Relaxed structures: InAl7P2As6

In InAl7P2As6, one P atom in 6 (next to 3 Al and 1 In) was replaced by Si, Ge or Sn. All runs used one cell of 48 atoms, in which the atoms and the lattice relaxed.

InAl7P2As6 (R3m), relaxed in r2SCAN:
{"group": "R3m", "cell": {"a": 4.016, "c": 78.751}, "sites": [["Al", "3a", 0, 0, 0.1249], ["Al", "3a", 0, 0, 0.2501], ["Al", "3a", 0, 0, 0.3749], ["Al", "3a", 0, 0, 0.625], ["Al", "3a", 0, 0, 0.7499], ["Al", "3a", 0, 0, 0.8752], ["Al", "3a", 0, 0, 0], ["As", "3a", 0, 0, 0.0936], ["As", "3a", 0, 0, 0.2189], ["As", "3a", 0, 0, 0.3437], ["As", "3a", 0, 0, 0.5938], ["As", "3a", 0, 0, 0.7187], ["As", "3a", 0, 0, 0.9688], ["In", "3a", 0, 0, 0.4998], ["P", "3a", 0, 0, 0.4673], ["P", "3a", 0, 0, 0.8453]]}

InAl7P2As6 (R3m), relaxed in PBEsol:
{"group": "R3m", "cell": {"a": 4.012, "c": 78.631}, "sites": [["Al", "3a", 0, 0, 0.125], ["Al", "3a", 0, 0, 0.25], ["Al", "3a", 0, 0, 0.375], ["Al", "3a", 0, 0, 0.625], ["Al", "3a", 0, 0, 0.75], ["Al", "3a", 0, 0, 0.875], ["Al", "3a", 0, 0, 0], ["As", "3a", 0, 0, 0.0312], ["As", "3a", 0, 0, 0.2812], ["As", "3a", 0, 0, 0.4062], ["As", "3a", 0, 0, 0.6562], ["As", "3a", 0, 0, 0.7812], ["As", "3a", 0, 0, 0.9062], ["In", "3a", 0, 0, 0.5002], ["P", "3a", 0, 0, 0.1549], ["P", "3a", 0, 0, 0.5326]]}

Si substituting for P (next to 3 Al and 1 In) in InAl7P2As6 (R3m), 1 in 6, relaxed in r2SCAN:
48
Lattice="-0.0004 -6.9725 -0.0004 -6.0377 3.4859 0.0008 2.0152 -1.1635 -26.257" pbc="T T T"
Al 0.003 -4.651 -26.254
Al -4.021 -4.649 -26.254
Al -2.011 -1.163 -26.253
As -4.022 -2.326 -25.442
As 0.003 -2.326 -25.448
As -2.01 1.16 -25.442
Al -4.022 -2.326 -22.975
Al 0.003 -2.326 -22.984
Al -2.009 1.16 -22.975
As -2.006 -3.487 -22.174
As -4.024 -0.001 -22.173
As 0.003 -0.005 -22.174
Al -2.002 -3.484 -19.702
Al -4.029 0.002 -19.701
Al 0.003 -0.01 -19.702
As 0.003 -4.664 -18.901
As -4.01 -4.644 -18.901
As -2.02 -1.158 -18.9
Al 0.001 -4.685 -16.411
Al -3.993 -4.632 -16.411
Al -2.042 -1.145 -16.41
P -4.023 -2.325 -15.706
Si 0.003 -2.326 -15.741
P -2.011 1.161 -15.706
In -0.001 -2.324 -13.185
In -4.025 -2.325 -13.15
In -2.012 1.162 -13.15
P -2.011 -3.486 -12.171
P -4.026 0 -12.171
P 0 -0.002 -12.171
Al -0.001 -6.968 -9.823
Al -2.017 -3.488 -9.823
Al -4.023 -0.002 -9.823
As -0.001 -4.645 -9.002
As -2.011 -1.163 -9.002
As -4.028 2.323 -9.002
Al -0.001 -4.648 -6.547
Al -2.013 -1.162 -6.547
Al -4.026 2.324 -6.546
As -4.026 -2.324 -5.731
As 0 -2.324 -5.73
As -2.013 1.162 -5.731
Al -4.025 -2.324 -3.272
Al 0 -2.324 -3.271
Al -2.013 1.162 -3.272
As -2.013 -3.487 -2.459
As -4.025 0 -2.458
As 0 0 -2.459

Si substituting for P (next to 3 Al and 1 In) in InAl7P2As6 (R3m), 1 in 6, relaxed in PBEsol:
48
Lattice="-0.0004 -6.9655 -0.0002 -6.0316 3.4824 0.0004 2.0117 -1.1614 -26.1998" pbc="T T T"
Al -4.019 -4.643 -26.194
Al 0.001 -4.646 -26.195
Al -2.011 -1.161 -26.194
As -4.02 -2.323 -25.383
As 0.001 -2.323 -25.391
As -2.009 1.16 -25.383
Al -4.02 -2.323 -22.918
Al 0.001 -2.322 -22.929
Al -2.009 1.16 -22.918
As -2.006 -3.482 -22.117
As -4.023 0.001 -22.117
As 0.001 -0.005 -22.117
Al -2.001 -3.479 -19.647
Al -4.028 0.004 -19.647
Al 0.001 -0.01 -19.647
As 0.001 -4.659 -18.847
As -4.007 -4.638 -18.846
As -2.021 -1.155 -18.846
Al 0 -4.681 -16.358
Al -3.989 -4.625 -16.358
Al -2.043 -1.143 -16.358
P -4.02 -2.322 -15.667
Si 0.001 -2.323 -15.711
P -2.01 1.16 -15.667
In 0 -2.322 -13.163
In -4.021 -2.322 -13.123
In -2.01 1.161 -13.123
P -2.007 -3.481 -12.16
P -4.024 0.001 -12.161
P 0 -0.004 -12.16
Al 0 -6.961 -9.815
Al -2.015 -3.485 -9.814
Al -4.018 -0.002 -9.815
As 0 -4.64 -8.995
As -2.007 -1.163 -8.995
As -4.024 2.32 -8.995
Al 0 -4.643 -6.541
Al -2.01 -1.161 -6.541
Al -4.022 2.321 -6.541
As -4.021 -2.322 -5.725
As 0 -2.322 -5.723
As -2.011 1.161 -5.725
Al -4.021 -2.322 -3.268
Al 0 -2.322 -3.266
Al -2.011 1.161 -3.268
As -2.011 -3.483 -2.455
As -4.021 0 -2.455
As 0 0 -2.455

Ge substituting for P (next to 3 Al and 1 In) in InAl7P2As6 (R3m), 1 in 6, relaxed in r2SCAN:
48
Lattice="-0.0004 -6.976 -0.0004 -6.0408 3.4877 0.0008 2.0163 -1.1641 -26.2607" pbc="T T T"
As 0.003 -2.327 -25.454
As -4.024 -2.327 -25.446
As -2.011 1.161 -25.446
Al -4.024 -2.328 -22.98
Al 0.003 -2.327 -22.99
Al -2.01 1.161 -22.98
As -2.007 -3.488 -22.179
As -4.027 0 -22.179
As 0.003 -0.006 -22.179
Al -2.003 -3.486 -19.709
Al -4.031 0.002 -19.707
Al 0.003 -0.011 -19.709
As 0.003 -4.667 -18.908
As -4.012 -4.646 -18.908
As -2.022 -1.158 -18.907
Al 0.001 -4.705 -16.42
Al -3.98 -4.625 -16.419
Al -2.058 -1.137 -16.418
Ge 0.003 -2.327 -15.757
P -4.025 -2.327 -15.705
P -2.012 1.161 -15.705
In -0.001 -2.325 -13.164
In -4.027 -2.326 -13.147
In -2.013 1.163 -13.147
P 0 -6.974 -12.17
P -2.015 -3.489 -12.169
P -4.025 -0.001 -12.17
Al -0.001 -6.971 -9.821
Al -2.018 -3.49 -9.82
Al -4.024 -0.002 -9.821
As -0.001 -4.647 -9.002
As -2.011 -1.164 -9.002
As -4.031 2.323 -9.001
Al -0.001 -4.65 -6.546
Al -2.014 -1.163 -6.546
Al -4.028 2.325 -6.545
As -4.028 -2.325 -5.731
As 0 -2.325 -5.729
As -2.014 1.163 -5.731
Al -4.027 -2.325 -3.272
Al 0 -2.325 -3.271
Al -2.014 1.162 -3.272
As -2.014 -3.489 -2.459
As -4.027 0 -2.459
As 0 0 -2.459
Al -6.04 -3.488 0.003
Al -2.014 -3.49 0.002
Al -4.028 0 0.003

Ge substituting for P (next to 3 Al and 1 In) in InAl7P2As6 (R3m), 1 in 6, relaxed in PBEsol:
48
Lattice="-0.0004 -6.9693 -0.0002 -6.035 3.4843 0.0004 2.0128 -1.1621 -26.2053" pbc="T T T"
Al -4.021 -4.646 -26.201
Al 0.001 -4.649 -26.201
Al -2.012 -1.161 -26.201
As -4.022 -2.324 -25.389
As 0.001 -2.324 -25.399
As -2.011 1.161 -25.389
Al -4.022 -2.324 -22.925
Al 0.001 -2.324 -22.937
Al -2.01 1.161 -22.925
As -2.007 -3.483 -22.125
As -4.026 0.001 -22.125
As 0.001 -0.005 -22.125
Al -2.002 -3.481 -19.656
Al -4.03 0.004 -19.655
Al 0.001 -0.011 -19.656
As 0.001 -4.663 -18.856
As -4.009 -4.64 -18.855
As -2.023 -1.155 -18.855
Al 0 -4.704 -16.369
Al -3.973 -4.618 -16.369
Al -2.061 -1.133 -16.368
P -4.023 -2.324 -15.666
Ge 0.001 -2.324 -15.73
P -2.011 1.161 -15.666
In -4.024 -2.324 -13.12
In -0.001 -2.323 -13.143
In -2.011 1.161 -13.12
P -2.012 -3.485 -12.158
P -4.023 -0.001 -12.159
P 0 0 -12.158
Al 0 -6.964 -9.812
Al -2.017 -3.488 -9.811
Al -4.019 -0.003 -9.812
As 0 -4.642 -8.994
As -2.008 -1.164 -8.994
As -4.027 2.321 -8.994
Al 0 -4.645 -6.54
Al -2.011 -1.162 -6.54
Al -4.024 2.323 -6.54
As -4.024 -2.323 -5.726
As 0 -2.323 -5.723
As -2.012 1.161 -5.726
Al -4.023 -2.323 -3.268
Al 0 -2.323 -3.266
Al -2.012 1.161 -3.268
As -2.012 -3.485 -2.456
As -4.023 0 -2.456
As 0 0 -2.456

Sn substituting for P (next to 3 Al and 1 In) in InAl7P2As6 (R3m), 1 in 6, relaxed in r2SCAN:
48
Lattice="-0.0003 -6.997 -0.0004 -6.0591 3.4982 0.0009 2.0226 -1.1677 -26.3652" pbc="T T T"
As -4.036 -2.334 -25.564
As 0.004 -2.335 -25.578
As -2.016 1.164 -25.564
Al -4.036 -2.335 -23.1
Al 0.004 -2.335 -23.12
Al -2.016 1.164 -23.1
As -2.009 -3.497 -22.302
As -4.043 0.002 -22.301
As 0.004 -0.011 -22.302
Al -2.006 -3.495 -19.837
Al -4.045 0.003 -19.836
Al 0.004 -0.013 -19.837
As -4.014 -4.654 -19.031
As 0.004 -4.692 -19.031
As -2.037 -1.156 -19.03
Al 0.001 -4.846 -16.556
Al -3.882 -4.576 -16.556
Al -2.174 -1.077 -16.555
P -4.037 -2.333 -15.752
Sn 0.003 -2.334 -15.784
P -2.018 1.164 -15.752
In -4.04 -2.333 -13.166
In -2.02 1.166 -13.166
In -0.001 -2.332 -13.045
P 0 -6.967 -12.169
P -2.045 -3.513 -12.168
P -4.014 -0.015 -12.169
Al -0.001 -6.979 -9.816
Al -2.036 -3.507 -9.816
Al -4.025 -0.009 -9.816
As -0.001 -4.652 -9.006
As -2.01 -1.172 -9.006
As -4.051 2.326 -9.005
Al -0.001 -4.661 -6.549
Al -2.017 -1.168 -6.549
Al -4.043 2.331 -6.548
As -4.04 -2.332 -5.741
As -0.001 -2.332 -5.733
As -2.02 1.166 -5.741
Al -4.039 -2.332 -3.281
Al 0 -2.332 -3.276
Al -2.02 1.166 -3.281
As 0.001 -6.996 -2.471
As -2.02 -3.5 -2.471
As -4.039 0 -2.471
Al -6.057 -3.497 -0.01
Al -2.02 -3.502 -0.011
Al -4.041 0.001 -0.01

Sn substituting for P (next to 3 Al and 1 In) in InAl7P2As6 (R3m), 1 in 6, relaxed in PBEsol:
48
Lattice="-0.0003 -6.9901 -0.0003 -6.0532 3.4948 0.0007 2.02 -1.1662 -26.2979" pbc="T T T"
As -4.033 -2.331 -25.495
As 0.003 -2.332 -25.513
As -2.016 1.163 -25.495
Al 0.002 -2.332 -23.056
Al -4.033 -2.332 -23.031
Al -2.015 1.164 -23.031
As -2.007 -3.492 -22.238
As -4.041 0.003 -22.237
As 0.003 -0.011 -22.238
Al -2.005 -3.491 -19.773
Al -4.043 0.004 -19.771
Al 0.003 -0.014 -19.773
As 0.003 -4.687 -18.969
As -4.011 -4.649 -18.969
As -2.036 -1.154 -18.967
Al 0.001 -4.845 -16.495
Al -3.875 -4.568 -16.495
Al -2.177 -1.073 -16.493
Sn 0.002 -2.331 -15.757
P -4.034 -2.331 -15.701
P -2.016 1.164 -15.701
In -4.035 -2.33 -13.136
In -2.017 1.165 -13.136
In -0.001 -2.33 -13.021
P 0 -6.963 -12.155
P -2.042 -3.509 -12.154
P -4.011 -0.014 -12.155
Al 0 -6.972 -9.804
Al -2.033 -3.504 -9.804
Al -4.02 -0.009 -9.804
As 0 -4.647 -8.996
As -2.006 -1.172 -8.997
As -4.047 2.323 -8.996
Al 0 -4.656 -6.541
Al -2.015 -1.167 -6.541
Al -4.039 2.328 -6.54
As -4.035 -2.33 -5.735
As 0 -2.33 -5.725
As -2.018 1.165 -5.735
Al -4.035 -2.33 -3.277
Al 0 -2.33 -3.269
Al -2.018 1.164 -3.277
As 0.001 -6.989 -2.468
As -2.019 -3.497 -2.467
As -4.035 -0.001 -2.467
Al -6.05 -3.493 -0.008
Al -2.018 -3.499 -0.008
Al -4.038 0.001 -0.008
